Relaxed structures: KZnP

In KZnP, every K atom was replaced by Rb or Cs. Each began in the structure of KZnP, and the atoms and the lattice relaxed within its symmetry.

RbZnP (P63/mmc), held on the lattice of KZnP, relaxed in r2SCAN (VASP):
{"group": "P6_3/mmc", "cell": {"a": 4.059, "c": 10.153}, "sites": [["P", "2d", "1/3", "2/3", 0.75], ["Rb", "2a", 0, 0, 0], ["Zn", "2c", "1/3", "2/3", 0.25]]}

RbZnP (P63/mmc), held on the lattice of KZnP, relaxed in PBEsol (VASP):
{"group": "P6_3/mmc", "cell": {"a": 4.042, "c": 10.061}, "sites": [["P", "2d", "1/3", "2/3", 0.75], ["Rb", "2a", 0, 0, 0], ["Zn", "2c", "1/3", "2/3", 0.25]]}
